Relaxed structures: WMoO6

In WMoO6, every Mo atom was replaced by Cr or Te. Each began in the structure of WMoO6, and the atoms and the lattice relaxed within its symmetry.

WCrO6 (P4/mmm), held on the lattice of WMoO6, relaxed in PBEsol (VASP) (doubtful):
{"group": "P4/mmm", "cell": {"a": 3.8, "c": 7.599}, "sites": [["Cr", "1b", 0, 0, 0.5], ["O", "2e", 0, 0.5, 0.5], ["O", "2f", 0, 0.5, 0], ["O", "2g", 0, 0, 0.2562], ["W", "1a", 0, 0, 0]]}
